Crystal record: Ca10N4SeS3 (P1)

Ca10N4SeS3 was modelled from Ca5N2Se2 (C2/m) by replacing 75% of the Se by S in an ordered pattern.

Method
Structure relaxed by HSE06 in our DFT code. Relaxed separately: r2SCAN (our DFT code) and the machine-learned potential SevenNet-0.

Computing times, on virtual CPUs of a shared AMD EPYC server
Method | k-points | One run
HSE06 (our DFT code) | 3×3×3 | 1.9 min on 2 CPUs
r2SCAN (our DFT code) | 3×3×3 | 2 min on 1 CPU
r2SCAN+D4 (our DFT code) | 3×3×3 | 2.3 min on 2 CPUs
DD-RSH-CAM (VASP) | 2×2×2 | not given
SevenNet-0 | n/a | under 1 s on 1 CPU
One run is the wall time to compute the 18-atom cell from scratch, at fixed geometry with those k-points, plus any analysis of its bands, orbitals and charges, which differs between methods. One run of DD-RSH-CAM (VASP) leaves out the run for its permittivity.

The formation energy's elemental references include the S8 molecule.

Structure
The crystal is triclinic (P1). Its primitive cell in extended XYZ format, in Å:
18
Lattice="6.5612 -2.3164 -0.0307 2.2738 2.3161 6.2001 -4.2877 -4.634 6.2318" pbc="T T T"
N 6.245 -2.329 2.572
N 1.954 -2.306 8.797
N -1.725 -2.304 9.841
N 2.583 -2.331 3.617
Ca 4.516 -4.607 12.356
Ca 2.251 -2.344 6.186
Ca 5.007 -2.384 4.55
Ca 0.705 -2.251 10.754
Ca -0.444 -2.312 7.881
Ca 3.91 -2.323 1.694
Ca 1.953 -0.009 3.812
Ca 4.211 -2.309 10.024
Ca 2.564 -4.633 8.581
Ca 0.316 -2.318 2.342
S 0.512 -4.621 6.421
S 0.533 -0.014 6.41
S 4.017 -4.638 6.013
Se 4.092 0.004 5.961

Stability
At 0 K, PBEsol in our DFT code finds no imaginary vibration at the zone centre.

Properties
Property | HSE06 | r2SCAN | SevenNet-0
Band gap (eV) | 2.31 | 1.81 | n/a
Formation energy (eV/atom) | −1.371 | −1.548 | −1.352
Volume per atom (Å³) | 20.98 | 20.94 | 21.43
Bulk modulus (GPa) | n/a | n/a | 58
Harmonic-mean electron mass (m_e) | n/a | 0.368 | n/a

In HSE06 the gap is direct in this ordered cell.